Orthorhombic ZrMo2Si6 from first principles

The starting structure is that of TiMo2Si6 (C222), with Ti replaced by Zr.

Method
The geometry is from r2SCAN (our DFT code, 500 eV cutoff) under symmetry constraints. Values from the hybrid HSE06 (our DFT code), PBEsol (our DFT code) and the machine-learned potential PET-MAD-S 1.6 follow a separate relaxation.

Computing times, on virtual CPUs of a shared AMD EPYC server
Method | k-points | One run
r2SCAN (our DFT code) | 8×8×5 | 76 s on 1 CPU
PBEsol (our DFT code) | 8×8×5 | 39 s on 1 CPU
MS1 (VASP) | 8×8×5 | not given
r2SCAN+rVV10 (our DFT code) | 8×8×5 | 50 s on 1 CPU
HSE06 (our DFT code) | 8×8×5 | 1.7 min on 4 CPUs
PET-MAD-S 1.6 | n/a | under 1 s on 1 CPU
PBEsol+DMFT (w2dynamics) | 8×8×6 | not given
One run is the wall time to compute the 9-atom cell from scratch, at fixed geometry with those k-points, plus any analysis of its bands, orbitals and charges, which differs between methods. DMFT's k-points and times are for primitive cells, which can have fewer atoms, and one run covers its bands and all the iterations of its loop.

HSE06 tends to make a metal's bands too wide and its moments too large, so a GGA is often nearer to measurement. The density of states is a broadened average over interpolated bands, and can be 20% or more from the value at the Fermi level itself. A review of the runs doubts the density of states, as the average over energy may be far from the value at the Fermi level itself, and can even change the other way.

Structure
The crystal is orthorhombic (C222). Its primitive cell in fractional coordinates:
a, b, c = 4.749, 4.749, 6.531 Å; α, β, γ = 90°, 90°, 118.91°
Si 0.156 0.844 0.5
Si 0.1493 0.3201 0.162
Si 0.6799 0.8507 0.838
Si 0.844 0.156 0.5
Si 0.8507 0.6799 0.162
Si 0.3201 0.1493 0.838
Zr 0.5 0.5 0.5
Mo 0.5 0 0.1689
Mo 0 0.5 0.8311

Properties
Property | r2SCAN | HSE06 | PBEsol | PET-MAD-S 1.6
Formation energy (eV/atom) | −0.423 | −0.491 | −0.570 | −0.401
Volume per atom (Å³) | 14.33 | 14.18 | 14.16 | 14.20
Bulk modulus (GPa) | n/a | n/a | 187 | 171
Density of states at E_F (states/eV per atom) | 0.23 | 0.14 | 0.29 | n/a
Shear modulus (GPa) | n/a | n/a | 139 | 132
Debye temperature from elasticity (K) | n/a | n/a | 660 | 644
Highest phonon at Γ (cm⁻¹) | n/a | n/a | 412 | 415

It has no band gap in r2SCAN, and the states at the Fermi level are mainly Mo d and Zr d. It has none in HSE06 either. Dynamical mean-field theory (PBEsol+DMFT in w2dynamics; U = 3.2 eV and J = 0.53 eV on Mo d) describes the paramagnet at 600 K. Such results depend on U and J. The paramagnet is a Fermi liquid. It has a mass enhancement of 1.1 and no large unscreened d moment.

Stability
At 0 K, r2SCAN finds no imaginary vibration in a supercell of 162 atoms.